Crystal record: BaSrCd2Cr4O16 (P-4m2)

This crystal was derived from SrCaCr2O8 (I-4m2) by replacing Ca by Cd, then replacing 50% of the Sr by Ba in an ordered pattern.

HSE06: hybrid DFT (our DFT code), gave the structure
r2SCAN: meta-GGA DFT (our DFT code), relaxed for itself
PBEsol+U: plane-wave DFT (VASP; U = 3.5 eV on Cr d), at the HSE06 geometry

Computing times, on virtual CPUs of a shared AMD EPYC server
Method | k-points | One run
HSE06 (our DFT code) | 3×3×3 | 1.7 min on 2 CPUs
r2SCAN (our DFT code) | 3×3×3 | 64 s on 1 CPU
PBEsol+U (VASP) | 3×3×3 | not given
r2SCAN+rVV10 (our DFT code) | 3×3×3 | 45 s on 1 CPU
DD-RSH-CAM (our DFT code) | 2×2×2 | 1.8 min on 1 CPU
One run is the wall time to compute the 24-atom cell from scratch, at fixed geometry with those k-points, plus any analysis of its bands, orbitals and charges, which differs between methods. One run of DD-RSH-CAM (our DFT code) leaves out the run for its permittivity.

A machine-learned potential finds that this structure, once disturbed, distorts and gains at least 19 meV per atom. The properties listed below are for a state with no moment on Cr.

The crystal is tetragonal (P-4m2). Its primitive cell in POSCAR format:
BaSrCd2Cr4O16
1.0
0 0 -6.519
0 7.4068 0
7.4068 0 0
O Cd Cr Ba Sr
16 2 4 1 1
Direct
0.3542 0.179 0
0.8509 0.6775 0.5
0.6458 0 0.179
0.1491 0.5 0.6775
0.8509 0.3225 0.5
0.3542 0.821 0
0.1491 0.5 0.3225
0.6458 0 0.821
0.8923 0.3304 0
0.4164 0.8258 0.5
0.5836 0.5 0.8258
0.1077 0 0.3304
0.8923 0.6696 0
0.4164 0.1742 0.5
0.5836 0.5 0.1742
0.1077 0 0.6696
0.7486 0 0.5
0.2514 0.5 0
0.5 0 0
0 0.5 0.5
0.7368 0.5 0
0.2632 0 0.5
0 0 0
0.5 0.5 0.5

Property | Method and value
Band gap (eV) | HSE06 gives 3.72, r2SCAN gives 2.58, PBEsol+U gives 2.26
Formation energy (eV/atom) | HSE06 gives −1.729, r2SCAN gives −2.051
Volume per atom (Å³) | HSE06 gives 14.90, r2SCAN gives 14.78

In HSE06 the gap is indirect. The hybrid DD-RSH-CAM in our DFT code disagrees on the band gap, giving 5.53 eV.

At 0 K, PBEsol in our DFT code finds it unstable, with imaginary vibration at the zone centre (down to 110i cm⁻¹).